Relaxed structures: TaSnSe4

In TaSnSe4, one Ta atom in 4 was replaced by Nb, In or Sb. All runs used one cell of 24 atoms, in which the atoms and the lattice relaxed.

TaSnSe4 (P-3m1), relaxed in rev-vdW-DF2 (CP2K):
{"group": "P-3m1", "cell": {"a": 3.707, "c": 12.437}, "sites": [["Se", "2d", "1/3", "2/3", 0.1347], ["Se", "2d", "1/3", "2/3", 0.6259], ["Sn", "1a", 0, 0, 0], ["Ta", "1b", 0, 0, 0.5]]}

Nb substituting for Ta in TaSnSe4 (P-3m1), 1 in 4, relaxed in PBE+D3(BJ) (VASP):
{"group": "P-3m1", "cell": {"a": 7.294, "c": 12.117}, "sites": [["Nb", "1b", 0, 0, 0.5], ["Se", "2d", "1/3", "2/3", 0.1369], ["Se", "2d", "1/3", "2/3", 0.6305], ["Se", "6i", 0.1666, 0.3332, 0.8631], ["Se", "6i", 0.1676, 0.3353, 0.3694], ["Sn", "1a", 0, 0, 0], ["Sn", "3e", 0, 0.5, 0], ["Ta", "3f", 0, 0.5, 0.5]]}

Nb substituting for Ta in TaSnSe4 (P-3m1), 1 in 4, relaxed in r2SCAN+rVV10 (VASP):
{"group": "P-3m1", "cell": {"a": 7.342, "c": 12.466}, "sites": [["Nb", "1b", 0, 0, 0.5], ["Se", "2d", "1/3", "2/3", 0.1308], ["Se", "2d", "1/3", "2/3", 0.6251], ["Se", "6i", 0.1666, 0.3333, 0.8691], ["Se", "6i", 0.168, 0.336, 0.3747], ["Sn", "1a", 0, 0, 0], ["Sn", "3e", 0, 0.5, 0], ["Ta", "3f", 0, 0.5, 0.5]]}

Nb substituting for Ta in TaSnSe4 (P-3m1), 1 in 4, relaxed in rev-vdW-DF2 (CP2K):
{"group": "P-3m1", "cell": {"a": 7.422, "c": 12.423}, "sites": [["Nb", "1b", 0, 0, 0.5], ["Se", "2d", "1/3", "2/3", 0.1347], ["Se", "2d", "1/3", "2/3", 0.626], ["Se", "6i", 0.1666, 0.3333, 0.8652], ["Se", "6i", 0.1684, 0.3369, 0.3735], ["Sn", "1a", 0, 0, 0], ["Sn", "3e", 0, 0.5, 0], ["Ta", "3f", 0, 0.5, 0.5]]}

In substituting for Ta in TaSnSe4 (P-3m1), 1 in 4, relaxed in PBE+D3(BJ) (VASP):
{"group": "P-3m1", "cell": {"a": 7.479, "c": 11.984}, "sites": [["In", "1b", 0, 0, 0.5], ["Se", "2d", "1/3", "2/3", 0.1358], ["Se", "2d", "1/3", "2/3", 0.6292], ["Se", "6i", 0.1665, 0.3331, 0.8642], ["Se", "6i", 0.1756, 0.3512, 0.3713], ["Sn", "1a", 0, 0, 0], ["Sn", "3e", 0, 0.5, 0], ["Ta", "3f", 0, 0.5, 0.5]]}

In substituting for Ta in TaSnSe4 (P-3m1), 1 in 4, relaxed in r2SCAN+rVV10 (VASP):
{"group": "P-3m1", "cell": {"a": 7.502, "c": 12.348}, "sites": [["In", "1b", 0, 0, 0.5], ["Se", "2d", "1/3", "2/3", 0.1297], ["Se", "2d", "1/3", "2/3", 0.6242], ["Se", "6i", 0.1666, 0.3331, 0.87], ["Se", "6i", 0.175, 0.3499, 0.3766], ["Sn", "1a", 0, 0, 0], ["Sn", "3e", 0, 0.5, 0], ["Ta", "3f", 0, 0.5, 0.5]]}

In substituting for Ta in TaSnSe4 (P-3m1), 1 in 4, relaxed in rev-vdW-DF2 (CP2K):
{"group": "P-3m1", "cell": {"a": 7.605, "c": 12.262}, "sites": [["In", "1b", 0, 0, 0.5], ["Se", "2d", "1/3", "2/3", 0.1342], ["Se", "2d", "1/3", "2/3", 0.6254], ["Se", "6i", 0.1665, 0.333, 0.8657], ["Se", "6i", 0.1767, 0.3535, 0.3755], ["Sn", "1a", 0, 0, 0], ["Sn", "3e", 0, 0.5, 0], ["Ta", "3f", 0, 0.5, 0.5]]}

Sb substituting for Ta in TaSnSe4 (P-3m1), 1 in 4, relaxed in PBE+D3(BJ) (VASP):
{"group": "P-3m1", "cell": {"a": 7.489, "c": 11.957}, "sites": [["Sb", "1b", 0, 0, 0.5], ["Se", "2d", "1/3", "2/3", 0.1366], ["Se", "2d", "1/3", "2/3", 0.6287], ["Se", "6i", 0.1667, 0.3333, 0.8641], ["Se", "6i", 0.1765, 0.353, 0.3698], ["Sn", "1a", 0, 0, 0], ["Sn", "3e", 0, 0.5, 0], ["Ta", "3f", 0, 0.5, 0.5]]}

Sb substituting for Ta in TaSnSe4 (P-3m1), 1 in 4, relaxed in r2SCAN+rVV10 (VASP):
{"group": "P-3m1", "cell": {"a": 7.519, "c": 12.334}, "sites": [["Sb", "1b", 0, 0, 0.5], ["Se", "2d", "1/3", "2/3", 0.1301], ["Se", "2d", "1/3", "2/3", 0.6232], ["Se", "6i", 0.1666, 0.3332, 0.8702], ["Se", "6i", 0.1761, 0.3521, 0.3753], ["Sn", "1a", 0, 0, 0], ["Sn", "3e", 0, 0.5, 0], ["Ta", "3f", 0, 0.5, 0.5]]}

Sb substituting for Ta in TaSnSe4 (P-3m1), 1 in 4, relaxed in rev-vdW-DF2 (CP2K):
{"group": "P-3m1", "cell": {"a": 7.618, "c": 12.247}, "sites": [["Sb", "1b", 0, 0, 0.5], ["Se", "2d", "1/3", "2/3", 0.1346], ["Se", "2d", "1/3", "2/3", 0.6246], ["Se", "6i", 0.1666, 0.3332, 0.8657], ["Se", "6i", 0.1781, 0.3562, 0.3733], ["Sn", "1a", 0, 0, 0], ["Sn", "3e", 0, 0.5, 0], ["Ta", "3f", 0, 0.5, 0.5]]}
